Relaxed structures: NbMoS4

The amount of Ta in NbMoS4 was varied, by putting it in place of one Nb atom in cells of 36 and 24 atoms. In each cell the atoms and the lattice relaxed.

Ta substituting for Nb in NbMoS4 (Cm), 16.7% Ta, relaxed in r2SCAN+D3(BJ):
36
Lattice="5.2908 4.8936 5.5061 -5.2908 4.8936 -5.5061 -6.884 4.8936 5.6876" pbc="T T T"
S -4.045 4.894 -3.399
Mo -5.685 6.521 -2.694
S -1.402 1.63 -1.178
S -1.4 4.894 -1.177
S -1.402 8.157 -1.178
S -7.486 6.52 -1.081
S -4.411 6.52 -0.642
Ta -6.077 4.894 0.063
Nb -6.079 8.163 0.071
S -1.774 3.262 1.681
S -1.774 6.526 1.681
S -1.777 9.787 1.677
S -7.865 8.156 1.771
S 1.241 3.262 2.109
S 1.241 6.525 2.109
S -4.848 4.894 2.19
S -4.844 8.156 2.201
S -4.844 11.419 2.201
Mo -0.395 4.894 2.819
Mo -0.394 8.16 2.812
Mo -6.483 6.529 2.91
Mo -6.483 9.787 2.903
S -2.2 4.894 4.421
S -2.195 8.161 4.426
S 0.885 4.894 4.861
S -5.204 6.524 4.949
S 0.88 8.161 4.864
S -5.207 9.787 4.95
S -5.204 13.05 4.949
Nb -0.788 6.517 5.577
Nb -6.875 4.894 5.665
Nb -6.875 8.154 5.663
Nb -6.875 11.421 5.663
S -2.574 6.525 7.277
S -2.566 9.787 7.268
Mo -1.193 8.151 8.416

Ta substituting for Nb in NbMoS4 (Cm), 16.7% Ta, relaxed in PBE+D3(BJ):
36
Lattice="5.1344 4.8558 5.4534 -5.1344 4.8558 -5.4534 -6.7055 4.8558 5.6572" pbc="T T T"
S -3.87 4.856 -3.361
Mo -5.521 6.472 -2.667
S -1.416 1.618 -1.172
S -1.413 4.856 -1.17
S -1.416 8.094 -1.172
S -7.333 6.472 -1.066
S -4.233 6.472 -0.626
Ta -5.91 4.856 0.083
Nb -5.912 8.1 0.09
S -1.785 3.237 1.665
S -1.785 6.475 1.665
S -1.789 9.712 1.661
S -7.709 8.094 1.767
S 1.26 3.237 2.095
S 1.26 6.475 2.095
S -4.661 4.856 2.192
S -4.657 8.094 2.198
S -4.657 11.33 2.198
Mo -0.388 4.856 2.794
Mo -0.387 8.095 2.786
Mo -6.308 6.479 2.896
Mo -6.308 9.712 2.89
S -2.203 4.856 4.386
S -2.198 8.096 4.387
S 0.905 4.856 4.826
S 0.901 8.095 4.827
S -5.017 6.474 4.926
S -5.02 9.712 4.927
S -5.017 12.95 4.926
Nb -0.778 6.468 5.543
Nb -6.698 4.856 5.642
Nb -6.697 8.091 5.64
Nb -6.697 11.332 5.64
S -2.574 6.474 7.22
S -2.568 9.712 7.215
Mo -1.174 8.088 8.349

Ta substituting for Nb in NbMoS4 (Cm), 25% Ta, relaxed in r2SCAN+D3(BJ):
24
Lattice="6.0901 -4.8935 -0.0897 5.2913 1.6278 5.507 -0.7953 -6.5238 5.6002" pbc="T T T"
S 4.312 -4.895 1.588
S 7.336 -4.894 2.018
S 1.243 -3.258 2.112
Mo 5.696 -6.52 2.723
Mo 5.695 -3.267 2.721
S 3.895 -6.52 4.337
S 3.894 -3.271 4.336
S 3.891 -0.004 4.33
S 6.97 -6.519 4.776
S 6.969 -3.27 4.775
S 0.884 -4.893 4.862
Nb 5.303 -8.162 5.488
Ta 5.303 -4.894 5.482
Nb 5.301 -1.627 5.486
S 9.606 -6.525 7.099
S 3.518 -8.16 7.191
S 3.524 -4.896 7.182
S 6.537 -8.159 7.621
S 6.532 -4.895 7.61
Mo 4.897 -6.531 8.33
Mo 4.896 -3.258 8.329
S 9.184 -8.159 9.839
S 6.177 -6.527 10.37
Nb 4.505 -4.895 11.087

Ta substituting for Nb in NbMoS4 (Cm), 25% Ta, relaxed in PBE+D3(BJ):
24
Lattice="5.9257 -4.8559 -0.1062 5.133 1.6157 5.4503 -0.7884 -6.4722 5.5578" pbc="T T T"
S 4.135 -4.856 1.554
S 7.189 -4.856 1.988
S 1.261 -3.233 2.097
Mo 5.537 -6.472 2.68
Mo 5.536 -3.24 2.679
S 3.723 -6.472 4.282
S 3.722 -3.242 4.281
S 3.719 -0.003 4.278
S 6.822 -6.471 4.723
S 6.822 -3.241 4.723
S 0.901 -4.854 4.828
Nb 5.145 -8.099 5.437
Ta 5.144 -4.856 5.433
Nb 5.142 -1.614 5.437
S 9.271 -6.474 7.008
S 3.347 -8.095 7.115
S 3.352 -4.857 7.111
S 6.397 -8.094 7.549
S 6.391 -4.856 7.543
Mo 4.745 -6.48 8.248
Mo 4.744 -3.232 8.248
S 8.854 -8.095 9.729
S 6.035 -6.474 10.279
Nb 4.352 -4.856 10.995
